Cubic Ho6Fe16Pd7 from first principles

The starting structure is that of Hf6Pd7Al16 (Fm-3m), with Hf replaced by Ho, and Al replaced by Fe.

VASP relaxed the atoms and the lattice in PBE, with PBE PAW potentials (Fe_pv, Pd, Ho_3), a 520 eV cutoff, Gaussian smearing of 0.1 eV and 4×4×4 k-points along the computed cell's own vectors. The spins are collinear and spin–orbit coupling is left out, so no moment has an orbital part. An atom's moment is the part within a sphere round it, so the atoms' moments needn't add up to the cell's. In a test, such moments on V to Ni lay typically 0.2 to 0.4 μB from measured ordered moments.

Computing times, on virtual CPUs of a shared server
Method | k-points | Work | Runs | Total CPU time
PBE (VASP) | 4×4×4 | 1 cell of 29 atoms, relaxed | 3 | 3.9 h
A total includes any relaxation, mostly from another method's geometry, and further runs for band edges, spin states, other properties or references, whose cells and meshes can differ.

The 4f electrons of Ho are frozen in the core, as in Ho³⁺, so no computed moment includes theirs. By Hund's rules the free ion has 10 μB, from spin and orbit together, and a crystal's field can lower that. The PBE formation energy is against the pure elements, each relaxed by the same method, and has no fitted corrections. In a test on known compounds, such values lay typically 0.05 eV per atom from measured enthalpies, and over 0.18 in one case of ten. It doesn't show whether the crystal is stable against other compounds.

The crystal is cubic (Fm-3m). Its 29-atom cell in JSON:
{"lattice_angstrom": [[0.0, 6.176, 6.176], [6.176, 0.0, 6.176], [6.176, 6.176, 0.0]], "species": ["Fe", "Fe", "Fe", "Fe", "Fe", "Fe", "Fe", "Fe", "Fe", "Fe", "Fe", "Fe", "Fe", "Fe", "Fe", "Fe", "Pd", "Pd", "Pd", "Pd", "Pd", "Pd", "Pd", "Ho", "Ho", "Ho", "Ho", "Ho", "Ho"], "fractional": [[0.874, 0.874, 0.378], [0.874, 0.378, 0.874], [0.378, 0.874, 0.874], [0.874, 0.874, 0.874], [0.126, 0.126, 0.622], [0.126, 0.622, 0.126], [0.622, 0.126, 0.126], [0.126, 0.126, 0.126], [0.6766, 0.6766, 0.9703], [0.6766, 0.9703, 0.6766], [0.9703, 0.6766, 0.6766], [0.6766, 0.6766, 0.6766], [0.3234, 0.3234, 0.0297], [0.3234, 0.0297, 0.3234], [0.0297, 0.3234, 0.3234], [0.3234, 0.3234, 0.3234], [0.0, 0.0, 0.0], [0.0, 0.0, 0.5], [0.5, 0.0, 0.5], [0.0, 0.5, 0.5], [0.5, 0.5, 0.0], [0.0, 0.5, 0.0], [0.5, 0.0, 0.0], [0.7082, 0.7082, 0.2918], [0.2918, 0.7082, 0.2918], [0.7082, 0.2918, 0.2918], [0.2918, 0.2918, 0.7082], [0.7082, 0.2918, 0.7082], [0.2918, 0.7082, 0.7082]]}

Spin moments in μB, without the 4f electrons of Ho, in the same order of atoms:
PBE: 2.68 2.68 2.68 2.68 2.68 2.68 2.68 2.68 2.57 2.57 2.57 2.57 2.57 2.57 2.57 2.57 0.28 0.21 0.21 0.21 0.21 0.21 0.21 −0.34 −0.34 −0.34 −0.34 −0.34 −0.34

Property | Method and value
Net spin moment of the 29-atom cell, without the 4f electrons of Ho | PBE gives 41.22 μB
Formation energy | PBE gives −0.150 eV/atom
Volume | PBE gives 16.25 Å³ per atom

In PBE the state given has parallel spins, and no gap or one of under 0.1 eV. Its spins started with sizes of 3 μB on Fe. The crystal was relaxed from a start with parallel spins. No other order was tried, so the true one is left open. The relaxation kept the symmetry of the atoms and their starting spins. Any distortions of under 0.02 Å were then averaged out.